Relaxed structures: Nb2CdCl6

In Nb2CdCl6, every Cd atom was replaced by Zn or Hg. Each began in the structure of Nb2CdCl6, and the atoms and the lattice relaxed within its symmetry.

Nb2CdCl6 (C2/m), relaxed in r2SCAN+D3(BJ) (our DFT code):
{"group": "C2/m", "cell": {"a": 14.017, "b": 3.394, "c": 8.554, "beta": 106.99}, "sites": [["Cd", "2a", 0, 0, 0], ["Cl", "4i", 0.0442, 0, 0.3205], ["Cl", "4i", 0.1474, 0.5, 0.0534], ["Cl", "4i", 0.1801, 0.5, 0.6517], ["Nb", "4i", 0.1942, 0.5, 0.3748]]}

Nb2CdCl6 (C2/m), relaxed in rVV10 (our DFT code):
{"group": "C2/m", "cell": {"a": 14.068, "b": 3.447, "c": 8.577, "beta": 104.81}, "sites": [["Cd", "2a", 0, 0, 0], ["Cl", "4i", 0.0477, 0, 0.3294], ["Cl", "4i", 0.1542, 0.5, 0.0604], ["Cl", "4i", 0.1772, 0.5, 0.6551], ["Nb", "4i", 0.1966, 0.5, 0.376]]}

Nb2CdCl6 (C2/m), relaxed in r2SCAN+D3(BJ)+SOC (our DFT code):
{"group": "C2/m", "cell": {"a": 14.019, "b": 3.395, "c": 8.554, "beta": 107.06}, "sites": [["Cd", "2a", 0, 0, 0], ["Cl", "4i", 0.0441, 0, 0.3204], ["Cl", "4i", 0.1474, 0.5, 0.0532], ["Cl", "4i", 0.1801, 0.5, 0.6517], ["Nb", "4i", 0.1943, 0.5, 0.3748]]}

Nb2CdCl6 (C2/m), relaxed in HSE06+D3(BJ) (our DFT code):
{"group": "C2/m", "cell": {"a": 13.767, "b": 3.347, "c": 8.412, "beta": 106.12}, "sites": [["Cd", "2a", 0, 0, 0], ["Cl", "4i", 0.0434, 0, 0.3226], ["Cl", "4i", 0.1492, 0.5, 0.0523], ["Cl", "4i", 0.1786, 0.5, 0.6529], ["Nb", "4i", 0.1941, 0.5, 0.3747]]}

Nb2CdCl6 (C2/m), relaxed in LDA (SIESTA):
{"group": "C2/m", "cell": {"a": 13.454, "b": 3.315, "c": 8.232, "beta": 104.64}, "sites": [["Cd", "2a", 0, 0, 0], ["Cl", "4i", 0.0424, 0, 0.3261], ["Cl", "4i", 0.1536, 0.5, 0.0515], ["Cl", "4i", 0.1761, 0.5, 0.6551], ["Nb", "4i", 0.1934, 0.5, 0.371]]}

Nb2ZnCl6 (C2/m), relaxed in rVV10 (our DFT code):
{"group": "C2/m", "cell": {"a": 13.828, "b": 3.409, "c": 8.477, "beta": 108.0}, "sites": [["Cl", "4i", 0.0368, 0, 0.3083], ["Cl", "4i", 0.1368, 0.5, 0.0425], ["Cl", "4i", 0.1787, 0.5, 0.6544], ["Nb", "4i", 0.1913, 0.5, 0.37], ["Zn", "2a", 0, 0, 0]]}

Nb2ZnCl6 (C2/m), relaxed in r2SCAN+D3(BJ)+SOC (our DFT code):
{"group": "C2/m", "cell": {"a": 13.856, "b": 3.353, "c": 8.456, "beta": 109.42}, "sites": [["Cl", "4i", 0.0371, 0, 0.3044], ["Cl", "4i", 0.1337, 0.5, 0.0421], ["Cl", "4i", 0.1805, 0.5, 0.6522], ["Nb", "4i", 0.1912, 0.5, 0.3706], ["Zn", "2a", 0, 0, 0]]}

Nb2ZnCl6 (C2/m), relaxed in HSE06+D3(BJ) (our DFT code):
{"group": "C2/m", "cell": {"a": 13.602, "b": 3.309, "c": 8.319, "beta": 108.53}, "sites": [["Cl", "4i", 0.0365, 0, 0.3072], ["Cl", "4i", 0.1361, 0.5, 0.0414], ["Cl", "4i", 0.1791, 0.5, 0.6531], ["Nb", "4i", 0.1911, 0.5, 0.3705], ["Zn", "2a", 0, 0, 0]]}

Nb2HgCl6 (C2/m), relaxed in rVV10 (our DFT code):
{"group": "C2/m", "cell": {"a": 13.113, "b": 3.259, "c": 10.207, "beta": 92.22}, "sites": [["Cl", "4i", 0.0873, 0, 0.3096], ["Cl", "4i", 0.1254, 0.5, 0.5889], ["Cl", "4i", 0.2275, 0, 0.8449], ["Hg", "2a", 0, 0, 0], ["Nb", "4i", 0.2259, 0.5, 0.3783]]}

Nb2HgCl6 (C2/m), relaxed in r2SCAN+D3(BJ)+SOC (our DFT code):
{"group": "C2/m", "cell": {"a": 12.984, "b": 3.216, "c": 10.222, "beta": 93.37}, "sites": [["Cl", "4i", 0.0881, 0, 0.3078], ["Cl", "4i", 0.1257, 0.5, 0.5845], ["Cl", "4i", 0.227, 0, 0.8394], ["Hg", "2a", 0, 0, 0], ["Nb", "4i", 0.2264, 0.5, 0.3807]]}

Nb2HgCl6 (C2/m), relaxed in HSE06+D3(BJ) (our DFT code):
{"group": "C2/m", "cell": {"a": 12.707, "b": 3.167, "c": 10.115, "beta": 93.2}, "sites": [["Cl", "4i", 0.0875, 0, 0.3046], ["Cl", "4i", 0.123, 0.5, 0.5811], ["Cl", "4i", 0.2218, 0, 0.8399], ["Hg", "2a", 0, 0, 0], ["Nb", "4i", 0.2281, 0.5, 0.3812]]}

Nb2ZnCl6 (C2/m), held on the lattice of Nb2CdCl6, relaxed in r2SCAN+D3(BJ) (our DFT code):
{"group": "C2/m", "cell": {"a": 14.015, "b": 3.395, "c": 8.554, "beta": 106.99}, "sites": [["Cl", "4i", 0.0413, 0, 0.3096], ["Cl", "4i", 0.1309, 0.5, 0.0451], ["Cl", "4i", 0.1828, 0.5, 0.6541], ["Nb", "4i", 0.192, 0.5, 0.3741], ["Zn", "2a", 0, 0, 0]]}

Nb2ZnCl6 (C2/m), held on the lattice of Nb2CdCl6, relaxed in rVV10 (our DFT code):
{"group": "C2/m", "cell": {"a": 14.067, "b": 3.447, "c": 8.575, "beta": 104.82}, "sites": [["Cl", "4i", 0.0428, 0, 0.318], ["Cl", "4i", 0.1338, 0.5, 0.0473], ["Cl", "4i", 0.1815, 0.5, 0.658], ["Nb", "4i", 0.1924, 0.5, 0.3744], ["Zn", "2a", 0, 0, 0]]}

Nb2ZnCl6 (C2/m), held on the lattice of Nb2CdCl6, relaxed in r2SCAN+D3(BJ)+SOC (our DFT code):
{"group": "C2/m", "cell": {"a": 14.016, "b": 3.395, "c": 8.556, "beta": 107.05}, "sites": [["Cl", "4i", 0.0412, 0, 0.3094], ["Cl", "4i", 0.1309, 0.5, 0.0452], ["Cl", "4i", 0.1827, 0.5, 0.654], ["Nb", "4i", 0.1923, 0.5, 0.3743], ["Zn", "2a", 0, 0, 0]]}

Nb2ZnCl6 (C2/m), held on the lattice of Nb2CdCl6, relaxed in HSE06+D3(BJ) (our DFT code):
{"group": "C2/m", "cell": {"a": 13.768, "b": 3.347, "c": 8.412, "beta": 106.13}, "sites": [["Cl", "4i", 0.0406, 0, 0.3121], ["Cl", "4i", 0.1335, 0.5, 0.0445], ["Cl", "4i", 0.1811, 0.5, 0.655], ["Nb", "4i", 0.1922, 0.5, 0.3741], ["Zn", "2a", 0, 0, 0]]}
